Relaxed structures: Ge3SiO8

Biaxial strain was applied to Ge3SiO8 in the (0001) plane. Positive strain is tensile. Indices refer to the conventional cell of the ordered crystal (R-3). On the cubic axes of the simpler crystal in which Si and Ge aren't told apart, (0001) is of the type {111}. The atoms and the rest of the lattice relaxed, so that the only stress is the imposed one.

Ge3SiO8 (R-3), relaxed in PBEsol (VASP):
{"group": "R-3", "cell": {"a": 6.523, "c": 8.167}, "sites": [["Ge", "9e", 0, 0.5, 0], ["O", "6c", 0, 0, 0.3501], ["O", "18f", 0.0437, 0.2599, 0.1121], ["Si", "3a", 0, 0, 0]]}

Ge3SiO8 (R-3), -2.4% biaxial strain in the (0001) plane, relaxed in PBEsol (VASP):
{"group": "R-3", "cell": {"a": 6.367, "c": 8.285}, "sites": [["Ge", "9e", 0, 0.5, 0], ["O", "6c", 0, 0, 0.3513], ["O", "18f", 0.0434, 0.2596, 0.112], ["Si", "3a", 0, 0, 0]]}

Ge3SiO8 (R-3), -1.2% biaxial strain in the (0001) plane, relaxed in PBEsol (VASP):
{"group": "R-3", "cell": {"a": 6.445, "c": 8.225}, "sites": [["Ge", "9e", 0, 0.5, 0], ["O", "6c", 0, 0, 0.3507], ["O", "18f", 0.0435, 0.2597, 0.1121], ["Si", "3a", 0, 0, 0]]}

Ge3SiO8 (R-3), +1.2% biaxial strain in the (0001) plane, relaxed in PBEsol (VASP):
{"group": "R-3", "cell": {"a": 6.601, "c": 8.112}, "sites": [["Ge", "9e", 0, 0.5, 0], ["O", "6c", 0, 0, 0.3494], ["O", "18f", 0.0439, 0.26, 0.1121], ["Si", "3a", 0, 0, 0]]}

Ge3SiO8 (R-3), +2.4% biaxial strain in the (0001) plane, relaxed in PBEsol (VASP):
{"group": "R-3", "cell": {"a": 6.68, "c": 8.058}, "sites": [["Ge", "9e", 0, 0.5, 0], ["O", "6c", 0, 0, 0.3487], ["O", "18f", 0.0442, 0.784, 0.1121], ["Si", "3a", 0, 0, 0]]}

Ge3SiO8 (R-3), +2.4% biaxial strain in the (0001) plane, other dimensions held, relaxed in PBEsol (VASP):
{"group": "R-3", "cell": {"a": 6.68, "c": 8.167}, "sites": [["Ge", "9e", 0, 0.5, 0], ["O", "6c", 0, 0, 0.3489], ["O", "18f", 0.0448, 0.7846, 0.112], ["Si", "3a", 0, 0, 0]]}
